Relaxed structures: Nb3Sn

In Nb3Sn, one Sn atom in 8 was replaced by Co or Ni. All runs used one cell of 32 atoms, in which the atoms and the lattice relaxed.

Nb3Sn (Pm-3n), relaxed in vdW-DF2 (VASP):
{"group": "Pm-3n", "cell": {"a": 5.427}, "sites": [["Nb", "6c", 0, 0.5, 0.25], ["Sn", "2a", 0, 0, 0]]}

Nb3Sn (Pm-3n), relaxed in r2SCAN+rVV10 (our DFT code):
{"group": "Pm-3n", "cell": {"a": 5.289}, "sites": [["Nb", "6c", 0, 0.5, 0.25], ["Sn", "2a", 0, 0, 0]]}

Co substituting for Sn in Nb3Sn (Pm-3n), 1 in 8, relaxed in r2SCAN (our DFT code):
{"group": "Im-3", "cell": {"a": 10.548}, "sites": [["Co", "2a", 0, 0, 0], ["Nb", "24g", 0, 0.2434, 0.1206], ["Nb", "24g", 0, 0.2482, 0.3733], ["Sn", "6b", 0, 0, 0.5], ["Sn", "8c", 0.25, 0.25, 0.25]]}

Co substituting for Sn in Nb3Sn (Pm-3n), 1 in 8, relaxed in PBEsol (our DFT code):
{"group": "Im-3", "cell": {"a": 10.459}, "sites": [["Co", "2a", 0, 0, 0], ["Nb", "24g", 0, 0.2426, 0.1209], ["Nb", "24g", 0, 0.2487, 0.3739], ["Sn", "6b", 0, 0, 0.5], ["Sn", "8c", 0.25, 0.25, 0.25]]}

Co substituting for Sn in Nb3Sn (Pm-3n), 1 in 8, relaxed in vdW-DF2 (VASP):
{"group": "Im-3", "cell": {"a": 10.793}, "sites": [["Co", "2a", 0, 0, 0], ["Nb", "24g", 0, 0.2424, 0.1214], ["Nb", "24g", 0, 0.2484, 0.3738], ["Sn", "6b", 0, 0, 0.5], ["Sn", "8c", 0.25, 0.25, 0.25]]}

Co substituting for Sn in Nb3Sn (Pm-3n), 1 in 8, relaxed in r2SCAN+rVV10 (our DFT code):
{"group": "Im-3", "cell": {"a": 10.518}, "sites": [["Co", "2a", 0, 0, 0], ["Nb", "24g", 0, 0.2435, 0.1206], ["Nb", "24g", 0, 0.2483, 0.3734], ["Sn", "6b", 0, 0, 0.5], ["Sn", "8c", 0.25, 0.25, 0.25]]}

Co substituting for Sn in Nb3Sn (Pm-3n), 1 in 8, relaxed in HSE06 (our DFT code):
{"group": "Im-3", "cell": {"a": 10.506}, "sites": [["Co", "2a", 0, 0, 0], ["Nb", "24g", 0, 0.2446, 0.1201], ["Nb", "24g", 0, 0.2471, 0.3722], ["Sn", "6b", 0, 0, 0.5], ["Sn", "8c", 0.25, 0.25, 0.25]]}

Ni substituting for Sn in Nb3Sn (Pm-3n), 1 in 8, relaxed in r2SCAN (our DFT code):
{"group": "Im-3", "cell": {"a": 10.553}, "sites": [["Nb", "24g", 0, 0.2441, 0.1209], ["Nb", "24g", 0, 0.2487, 0.3732], ["Ni", "2a", 0, 0, 0], ["Sn", "6b", 0, 0, 0.5], ["Sn", "8c", 0.25, 0.25, 0.25]]}

Ni substituting for Sn in Nb3Sn (Pm-3n), 1 in 8, relaxed in PBEsol (our DFT code):
{"group": "Im-3", "cell": {"a": 10.463}, "sites": [["Nb", "24g", 0, 0.2432, 0.1213], ["Nb", "24g", 0, 0.2492, 0.3739], ["Ni", "2a", 0, 0, 0], ["Sn", "6b", 0, 0, 0.5], ["Sn", "8c", 0.25, 0.25, 0.25]]}

Ni substituting for Sn in Nb3Sn (Pm-3n), 1 in 8, relaxed in vdW-DF2 (VASP):
{"group": "Im-3", "cell": {"a": 10.798}, "sites": [["Nb", "24g", 0, 0.2432, 0.1218], ["Nb", "24g", 0, 0.2489, 0.3737], ["Ni", "2a", 0, 0, 0], ["Sn", "6b", 0, 0, 0.5], ["Sn", "8c", 0.25, 0.25, 0.25]]}

Ni substituting for Sn in Nb3Sn (Pm-3n), 1 in 8, relaxed in r2SCAN+rVV10 (our DFT code):
{"group": "Im-3", "cell": {"a": 10.523}, "sites": [["Nb", "24g", 0, 0.2441, 0.1209], ["Nb", "24g", 0, 0.2488, 0.3733], ["Ni", "2a", 0, 0, 0], ["Sn", "6b", 0, 0, 0.5], ["Sn", "8c", 0.25, 0.25, 0.25]]}

Ni substituting for Sn in Nb3Sn (Pm-3n), 1 in 8, relaxed in HSE06 (our DFT code):
{"group": "Im-3", "cell": {"a": 10.512}, "sites": [["Nb", "24g", 0, 0.2457, 0.1205], ["Nb", "24g", 0, 0.2477, 0.3721], ["Ni", "2a", 0, 0, 0], ["Sn", "6b", 0, 0, 0.5], ["Sn", "8c", 0.25, 0.25, 0.25]]}
